Relaxed structures: BaTiO3

In BaTiO3, every Ti atom was replaced by Zr or Sn. Each began in the structure of BaTiO3, and the atoms and the lattice relaxed within its symmetry.

BaZrO3 (P4mm), held on the lattice of BaTiO3, relaxed in PBEsol (VASP):
{"group": "P4mm", "cell": {"a": 3.96, "c": 4.036}, "sites": [["Ba", "1a", 0, 0, 0.0376], ["O", "1b", 0.5, 0.5, 0.0378], ["O", "2c", 0, 0.5, 0.5387], ["Zr", "1b", 0.5, 0.5, 0.5374]]}

BaZrO3 (P4mm), held on the lattice of BaTiO3, relaxed in PBE (SIESTA):
{"group": "P4mm", "cell": {"a": 4.0, "c": 4.178}, "sites": [["Ba", "1a", 0, 0, 0.0383], ["O", "1b", 0.5, 0.5, 0.0384], ["O", "2c", 0, 0.5, 0.5374], ["Zr", "1b", 0.5, 0.5, 0.5388]]}
